Relaxed structures: Ni4GeSi

The outermost plane of Ge on both faces of a (010) film of Ni4GeSi was replaced by Ti, Sn or Pt. The film has 24 atoms in its cell. They relaxed, at the in-plane lattice that an earlier step gave it.

A (010) film of Ni4GeSi, about 10 Å thick (on the ordered crystal's own axes), relaxed in PBEsol:
24
Lattice="7.0871 0 0 0 3.741 0 0 0 22.6076" pbc="T T F"
Ge 0.637 0 6.629
Ni 3.007 0 6.946
Ni 5.494 0 7.438
Ni 1.57 1.87 7.856
Ni 4.017 1.87 8.372
Si 6.318 1.87 8.463
Si 2.8 0 9.086
Ni 0.461 0 9.165
Ni 5.057 0 9.833
Ni 2.127 1.87 10.296
Ni 6.671 1.87 10.762
Ge 4.362 1.87 11.102
Ge 0.819 0 11.506
Ni 3.128 0 11.846
Ni 5.671 0 12.312
Ni 1.513 1.87 12.774
Ni 4.004 1.87 13.443
Si 6.344 1.87 13.522
Si 2.775 0 14.145
Ni 0.474 0 14.235
Ni 5.114 0 14.752
Ni 1.951 1.87 15.17
Ni 6.55 1.87 15.661
Ge 4.181 1.87 15.979

A (010) film of Ni4GeSi, about 10 Å thick (on the ordered crystal's own axes), relaxed in r2SCAN:
24
Lattice="7.0871 0 0 0 3.741 0 0 0 22.6076" pbc="T T F"
Ge 0.625 0 6.589
Ni 2.99 0 6.904
Ni 5.488 0 7.415
Ni 1.562 1.87 7.839
Ni 4.012 1.87 8.345
Si 6.307 1.87 8.441
Si 2.791 0 9.04
Ni 0.453 0 9.134
Ni 5.033 0 9.821
Ni 2.177 1.87 10.296
Ni 6.689 1.87 10.726
Ge 4.396 1.87 11.14
Ge 0.852 0 11.468
Ni 3.145 0 11.882
Ni 5.721 0 12.312
Ni 1.49 1.87 12.787
Ni 3.996 1.87 13.473
Si 6.335 1.87 13.568
Si 2.764 0 14.166
Ni 0.468 0 14.263
Ni 5.105 0 14.768
Ni 1.944 1.87 15.193
Ni 6.533 1.87 15.703
Ge 4.169 1.87 16.019

A (010) film of Ni4GeSi, about 10 Å thick (on the ordered crystal's own axes), with Ti for the outermost Ge, relaxed in PBEsol:
24
Lattice="7.0871 0 0 0 3.741 0 0 0 22.3508" pbc="T T F"
Ti 0.586 0 6.605
Ni 3.02 0 6.816
Ni 5.435 0 7.345
Ni 1.606 1.87 7.669
Ni 4.033 1.87 8.218
Si 6.37 1.87 8.261
Ni 0.455 0 9.029
Si 2.819 0 8.974
Ni 5.063 0 9.738
Ni 2.113 1.87 10.13
Ni 6.669 1.87 10.616
Ge 4.354 1.87 10.963
Ge 0.81 0 11.388
Ni 3.126 0 11.734
Ni 5.657 0 12.221
Ni 1.519 1.87 12.612
Ni 3.998 1.87 13.321
Si 6.363 1.87 13.377
Ni 0.49 0 14.133
Si 2.826 0 14.089
Ni 5.149 0 14.681
Ni 1.891 1.87 15.006
Ni 6.563 1.87 15.534
Ti 4.13 1.87 15.746

A (010) film of Ni4GeSi, about 10 Å thick (on the ordered crystal's own axes), with Ti for the outermost Ge, relaxed in r2SCAN:
24
Lattice="7.0871 0 0 0 3.741 0 0 0 22.3508" pbc="T T F"
Ti 0.582 0 6.577
Ni 3.029 0 6.774
Ni 5.431 0 7.334
Ni 1.603 1.87 7.646
Ni 4.031 1.87 8.198
Si 6.366 1.87 8.24
Si 2.808 0 8.926
Ni 0.447 0 9.008
Ni 5.039 0 9.734
Ni 2.143 1.87 10.12
Ni 6.674 1.87 10.587
Ge 4.37 1.87 10.991
Ge 0.826 0 11.36
Ni 3.13 0 11.764
Ni 5.687 0 12.231
Ni 1.496 1.87 12.616
Ni 3.99 1.87 13.343
Si 6.351 1.87 13.425
Si 2.822 0 14.111
Ni 0.488 0 14.153
Ni 5.146 0 14.705
Ni 1.887 1.87 15.017
Ni 6.573 1.87 15.577
Ti 4.126 1.87 15.774

A (010) film of Ni4GeSi, about 10 Å thick (on the ordered crystal's own axes), with Sn for the outermost Ge, relaxed in PBEsol:
24
Lattice="7.0871 0 0 0 3.741 0 0 0 22.3508" pbc="T T F"
Sn 0.581 0 6.161
Ni 3.067 0 6.791
Ni 5.418 0 7.335
Ni 1.612 1.87 7.741
Ni 4.022 1.87 8.282
Si 6.335 1.87 8.282
Si 2.769 0 8.918
Ni 0.437 0 8.983
Ni 5.036 0 9.721
Ni 2.17 1.87 10.192
Ni 6.685 1.87 10.584
Ge 4.39 1.87 11.028
Ge 0.847 0 11.322
Ni 3.142 0 11.767
Ni 5.713 0 12.159
Ni 1.492 1.87 12.629
Ni 3.98 1.87 13.367
Si 6.313 1.87 13.433
Ni 0.479 0 14.069
Si 2.792 0 14.068
Ni 5.156 0 14.61
Ni 1.875 1.87 15.016
Ni 6.61 1.87 15.56
Sn 4.124 1.87 16.189

A (010) film of Ni4GeSi, about 10 Å thick (on the ordered crystal's own axes), with Sn for the outermost Ge, relaxed in r2SCAN:
24
Lattice="7.0871 0 0 0 3.741 0 0 0 22.3508" pbc="T T F"
Sn 0.571 0 6.12
Ni 3.056 0 6.755
Ni 5.412 0 7.317
Ni 1.606 1.87 7.723
Ni 4.019 1.87 8.256
Si 6.327 1.87 8.261
Si 2.764 0 8.878
Ni 0.43 0 8.954
Ni 5.013 0 9.714
Ni 2.211 1.87 10.188
Ni 6.697 1.87 10.551
Ge 4.416 1.87 11.064
Ge 0.873 0 11.287
Ni 3.154 0 11.8
Ni 5.755 0 12.162
Ni 1.469 1.87 12.637
Ni 3.974 1.87 13.397
Si 6.307 1.87 13.473
Ni 0.475 0 14.095
Si 2.783 0 14.09
Ni 5.149 0 14.628
Ni 1.869 1.87 15.033
Ni 6.6 1.87 15.596
Sn 4.115 1.87 16.231

A (010) film of Ni4GeSi, about 10 Å thick (on the ordered crystal's own axes), with Pt for the outermost Ge, relaxed in PBEsol:
24
Lattice="7.0871 0 0 0 3.741 0 0 0 22.3508" pbc="T T F"
Pt 0.501 0 6.555
Ni 3.018 0 6.773
Ni 5.265 0 7.348
Ni 1.699 1.87 7.782
Si 6.472 1.87 7.991
Ni 4.091 1.87 8.34
Si 2.804 0 8.911
Ni 0.47 0 9.078
Ni 5.038 0 9.736
Ni 2.154 1.87 10.206
Ni 6.646 1.87 10.464
Ge 4.366 1.87 10.997
Ge 0.822 0 11.354
Ni 3.102 0 11.887
Ni 5.698 0 12.145
Ni 1.494 1.87 12.615
Ni 4.013 1.87 13.273
Si 6.347 1.87 13.44
Ni 0.547 0 14.011
Si 2.929 0 14.36
Ni 5.242 0 14.569
Ni 1.721 1.87 15.003
Ni 6.562 1.87 15.578
Pt 4.045 1.87 15.796

A (010) film of Ni4GeSi, about 10 Å thick (on the ordered crystal's own axes), with Pt for the outermost Ge, relaxed in r2SCAN:
24
Lattice="7.0871 0 0 0 3.741 0 0 0 22.3508" pbc="T T F"
Pt 0.487 0 6.509
Ni 3.013 0 6.727
Ni 5.255 0 7.338
Ni 1.693 1.87 7.761
Si 6.469 1.87 7.963
Ni 4.094 1.87 8.328
Si 2.804 0 8.86
Ni 0.468 0 9.041
Ni 5.012 0 9.741
Ni 2.191 1.87 10.193
Ni 6.652 1.87 10.426
Ge 4.386 1.87 11.035
Ge 0.842 0 11.315
Ni 3.108 0 11.924
Ni 5.734 0 12.157
Ni 1.469 1.87 12.609
Ni 4.011 1.87 13.31
Si 6.347 1.87 13.491
Ni 0.55 0 14.023
Si 2.925 0 14.388
Ni 5.236 0 14.589
Ni 1.711 1.87 15.012
Ni 6.557 1.87 15.624
Pt 4.031 1.87 15.842
